Relaxed structures: Nb2Se5

Hydrostatic pressure was applied to Nb2Se5. The atoms and the lattice relaxed at each pressure.

Nb2Se5 (I4/mmm), at 4 GPa, relaxed in PBEsol (Quantum ESPRESSO):
{"group": "I4/mmm", "cell": {"a": 6.824, "c": 10.313}, "sites": [["Nb", "4e", 0, 0, 0.2235], ["Se", "2a", 0, 0, 0], ["Se", "8f", 0.25, 0.25, 0.25]]}

Nb2Se5 (I4/mmm), at 6 GPa, relaxed in PBEsol (Quantum ESPRESSO):
{"group": "I4/mmm", "cell": {"a": 6.714, "c": 7.605}, "sites": [["Nb", "4e", 0, 0, 0.3342], ["Se", "2a", 0, 0, 0], ["Se", "8f", 0.25, 0.25, 0.25]]}
